Relaxed structures: Sc4AlInN6

One point defect at a time was put into Sc4AlInN6: N vacancy (next to 2 Al, 1 In and 3 Sc); In-on-Sc antisite (site 1 of 2); Sc vacancy (site 2 of 2). The perfect cell has 24 atoms. Its lattice was held, and the atoms relaxed.

A neutral N vacancy (next to 2 Al, 1 In and 3 Sc) in Sc4AlInN6 (C2/m), 24-atom cell, relaxed in PBE:
23
Lattice="-6.369 0 0 -3.1845 -5.5206 0.0132 1.5922 2.742 7.6814" pbc="T T T"
In -4.772 -2.792 0.006
In -1.595 -2.465 0.176
N -4.779 -0.873 1.194
N -6.34 -3.907 1.269
N -3.211 -3.902 1.273
Sc -4.779 0.87 2.534
Sc -6.313 -1.897 2.598
Sc -3.237 -1.899 2.611
Sc -1.591 0.913 2.57
N -4.778 -2.785 3.81
N -1.591 -2.762 3.804
N -6.368 -0.076 3.859
N -3.183 -0.074 3.866
Sc -1.578 -0.941 5.122
Sc -3.191 1.81 5.116
Sc -4.792 -0.919 5.166
Sc 0.005 1.828 5.154
N -4.766 1.041 6.41
N -1.604 1.053 6.416
N -3.179 -1.976 6.52
N -6.371 -1.884 6.467
Al -7.8 -2.667 7.579
Al -4.945 -2.676 7.581

A neutral In-on-Sc antisite (site 1 of 2) in Sc4AlInN6 (C2/m), 24-atom cell, relaxed in PBE:
24
Lattice="-6.369 0 0 -3.1845 -5.5206 0.0132 1.5922 2.742 7.6814" pbc="T T T"
N -6.386 -3.798 1.249
N -4.772 -0.85 1.237
N -1.597 -0.853 1.171
N -3.168 -3.795 1.253
Sc -7.962 -4.615 2.531
Sc -6.366 -1.831 2.539
Sc -3.187 -1.832 2.535
In -1.593 0.895 2.608
N -1.591 -2.737 3.801
N -4.777 -2.688 3.854
N -6.326 -0.068 3.915
N -3.227 -0.066 3.917
Sc -6.373 -3.678 5.171
Sc -3.181 -3.678 5.166
Sc -4.774 -0.944 5.156
Sc -1.595 -0.95 5.165
N -4.775 1.036 6.407
N -1.594 1.017 6.378
N -6.378 -1.947 6.48
N -3.175 -1.939 6.467
Al -4.766 -2.771 7.693
Al -1.605 -2.774 7.685
In -3.185 -0.017 7.685
In 0 -0.018 7.66

A neutral Sc vacancy (site 2 of 2) in Sc4AlInN6 (C2/m), 24-atom cell, relaxed in PBE:
23
Lattice="-6.369 0 0 -3.1845 -5.5206 0.0132 1.5922 2.742 7.6814" pbc="T T T"
In -4.734 -2.753 0.084
In -1.633 -2.749 0.09
Al -3.18 -0.055 0.081
N -4.848 -0.77 1.109
N -1.517 -0.765 1.103
N -3.187 -3.951 1.196
N -6.363 -3.797 1.301
Sc -6.361 -1.854 2.552
Sc -4.763 0.872 2.551
Sc -1.603 0.876 2.556
N -6.372 -0.033 3.839
N -7.864 -2.794 3.9
N -4.872 -2.801 3.906
N -3.18 0.075 3.964
Sc -3.182 -3.628 5.075
Sc -1.623 -0.953 5.1
Sc -4.753 -0.944 5.14
Sc -3.188 1.848 5.178
N -3.185 -1.896 6.399
N -4.807 1.002 6.404
N -1.569 1.041 6.449
N -6.37 -1.892 6.459
Al -4.789 2.717 7.646
